Relaxed structures: Cu2MnSnS4

In Cu2MnSnS4, every Cu atom was replaced by Li, Ag or Au. Each began in the structure of Cu2MnSnS4, and the atoms and the lattice relaxed within its symmetry.

Cu2MnSnS4 (I-42m), spin-polarized, relaxed in LDA (SIESTA):
{"group": "I-42m", "cell": {"a": 5.383, "c": 10.511}, "sites": [["Cu", "4d", 0, 0.5, 0.25], ["Mn", "2a", 0, 0, 0], ["S", "8i", 0.2327, 0.2327, 0.864], ["Sn", "2b", 0, 0, 0.5]]}

Li2MnSnS4 (I-42m), spin-polarized, relaxed in LDA (SIESTA):
{"group": "I-42m", "cell": {"a": 5.432, "c": 11.097}, "sites": [["Li", "4d", 0, 0.5, 0.25], ["Mn", "2a", 0, 0, 0], ["S", "8i", 0.2428, 0.2428, 0.8734], ["Sn", "2b", 0, 0, 0.5]]}

Ag2MnSnS4 (I-42m), spin-polarized, relaxed in LDA (SIESTA):
{"group": "I-42m", "cell": {"a": 5.503, "c": 11.497}, "sites": [["Ag", "4d", 0, 0.5, 0.25], ["Mn", "2a", 0, 0, 0], ["S", "8i", 0.2341, 0.2341, 0.8807], ["Sn", "2b", 0, 0, 0.5]]}
